Relaxed structures: Cs2Rb2BeP2

In Cs2Rb2BeP2, a fraction x of the P atoms was replaced by As. Every composition used one cell of 7 atoms with 2 of these sites, and the atoms and the lattice relaxed.

Cs2Rb2BeP2 (R-3m), relaxed in PBEsol (VASP):
{"group": "R-3m", "cell": {"a": 5.804, "c": 26.638}, "sites": [["Be", "3a", 0, 0, 0], ["Cs", "6c", 0, 0, 0.2082], ["P", "6c", 0, 0, 0.0748], ["Rb", "6c", 0, 0, 0.3715]]}

Cs2Rb2BeP2 (R-3m), relaxed in WC (GPAW):
{"group": "R-3m", "cell": {"a": 5.811, "c": 26.635}, "sites": [["Be", "3a", 0, 0, 0], ["Cs", "6c", 0, 0, 0.2083], ["P", "6c", 0, 0, 0.075], ["Rb", "6c", 0, 0, 0.372]]}

Cs2Rb2BeP2 (R-3m), relaxed in BEEF-vdW (VASP):
{"group": "R-3m", "cell": {"a": 5.984, "c": 27.325}, "sites": [["Be", "3a", 0, 0, 0], ["Cs", "6c", 0, 0, 0.2088], ["P", "6c", 0, 0, 0.0732], ["Rb", "6c", 0, 0, 0.3712]]}

Cs2Rb2BeP2 (R-3m), relaxed in r2SCAN+D4 (VASP):
{"group": "R-3m", "cell": {"a": 5.873, "c": 26.961}, "sites": [["Be", "3a", 0, 0, 0], ["Cs", "6c", 0, 0, 0.208], ["P", "6c", 0, 0, 0.0735], ["Rb", "6c", 0, 0, 0.37]]}

Cs2Rb2BeP2 (R-3m), relaxed in HSE06 (our DFT code):
{"group": "R-3m", "cell": {"a": 5.901, "c": 26.982}, "sites": [["Be", "3a", 0, 0, 0], ["Cs", "6c", 0, 0, 0.2084], ["P", "6c", 0, 0, 0.0738], ["Rb", "6c", 0, 0, 0.3714]]}

Cs2Rb2BeAsP (R3m), relaxed in PBEsol (VASP):
{"group": "R3m", "cell": {"a": 5.861, "c": 27.027}, "sites": [["As", "3a", 0, 0, 0.9247], ["Be", "3a", 0, 0, 0.002], ["Cs", "3a", 0, 0, 0.2067], ["Cs", "3a", 0, 0, 0.7905], ["P", "3a", 0, 0, 0.0755], ["Rb", "3a", 0, 0, 0.3714], ["Rb", "3a", 0, 0, 0.6292]]}

Cs2Rb2BeAsP (R3m), relaxed in WC (GPAW):
{"group": "R3m", "cell": {"a": 5.868, "c": 27.023}, "sites": [["As", "3a", 0, 0, 0.0754], ["Be", "3a", 0, 0, 0.998], ["Cs", "3a", 0, 0, 0.2095], ["Cs", "3a", 0, 0, 0.7932], ["P", "3a", 0, 0, 0.9244], ["Rb", "3a", 0, 0, 0.3714], ["Rb", "3a", 0, 0, 0.6281]]}

Cs2Rb2BeAsP (R3m), relaxed in BEEF-vdW (VASP):
{"group": "R3m", "cell": {"a": 6.049, "c": 27.763}, "sites": [["As", "3a", 0, 0, 0.9264], ["Be", "3a", 0, 0, 0.0024], ["Cs", "3a", 0, 0, 0.2071], ["Cs", "3a", 0, 0, 0.7897], ["P", "3a", 0, 0, 0.0741], ["Rb", "3a", 0, 0, 0.3708], ["Rb", "3a", 0, 0, 0.6294]]}

Cs2Rb2BeAsP (R3m), relaxed in r2SCAN+D4 (VASP):
{"group": "R3m", "cell": {"a": 5.927, "c": 27.337}, "sites": [["As", "3a", 0, 0, 0.9259], ["Be", "3a", 0, 0, 0.0019], ["Cs", "3a", 0, 0, 0.2065], ["Cs", "3a", 0, 0, 0.7909], ["P", "3a", 0, 0, 0.0742], ["Rb", "3a", 0, 0, 0.3699], ["Rb", "3a", 0, 0, 0.6306]]}

Cs2Rb2BeAsP (R3m), relaxed in HSE06 (our DFT code):
{"group": "R3m", "cell": {"a": 5.961, "c": 27.369}, "sites": [["As", "3a", 0, 0, 0.9259], ["Be", "3a", 0, 0, 0.0021], ["Cs", "3a", 0, 0, 0.207], ["Cs", "3a", 0, 0, 0.7903], ["P", "3a", 0, 0, 0.0746], ["Rb", "3a", 0, 0, 0.3711], ["Rb", "3a", 0, 0, 0.629]]}

Cs2Rb2BeAs2 (R-3m), relaxed in PBEsol (VASP):
{"group": "R-3m", "cell": {"a": 5.915, "c": 27.417}, "sites": [["As", "6c", 0, 0, 0.0759], ["Be", "3a", 0, 0, 0], ["Cs", "6c", 0, 0, 0.208], ["Rb", "6c", 0, 0, 0.3707]]}

Cs2Rb2BeAs2 (R-3m), relaxed in WC (GPAW):
{"group": "R-3m", "cell": {"a": 5.923, "c": 27.409}, "sites": [["As", "6c", 0, 0, 0.0761], ["Be", "3a", 0, 0, 0], ["Cs", "6c", 0, 0, 0.208], ["Rb", "6c", 0, 0, 0.3713]]}

Cs2Rb2BeAs2 (R-3m), relaxed in BEEF-vdW (VASP):
{"group": "R-3m", "cell": {"a": 6.112, "c": 28.204}, "sites": [["As", "6c", 0, 0, 0.0745], ["Be", "3a", 0, 0, 0], ["Cs", "6c", 0, 0, 0.2086], ["Rb", "6c", 0, 0, 0.3702]]}

Cs2Rb2BeAs2 (R-3m), relaxed in HSE06 (our DFT code):
{"group": "R-3m", "cell": {"a": 6.018, "c": 27.755}, "sites": [["As", "6c", 0, 0, 0.0749], ["Be", "3a", 0, 0, 0], ["Cs", "6c", 0, 0, 0.2082], ["Rb", "6c", 0, 0, 0.3708]]}
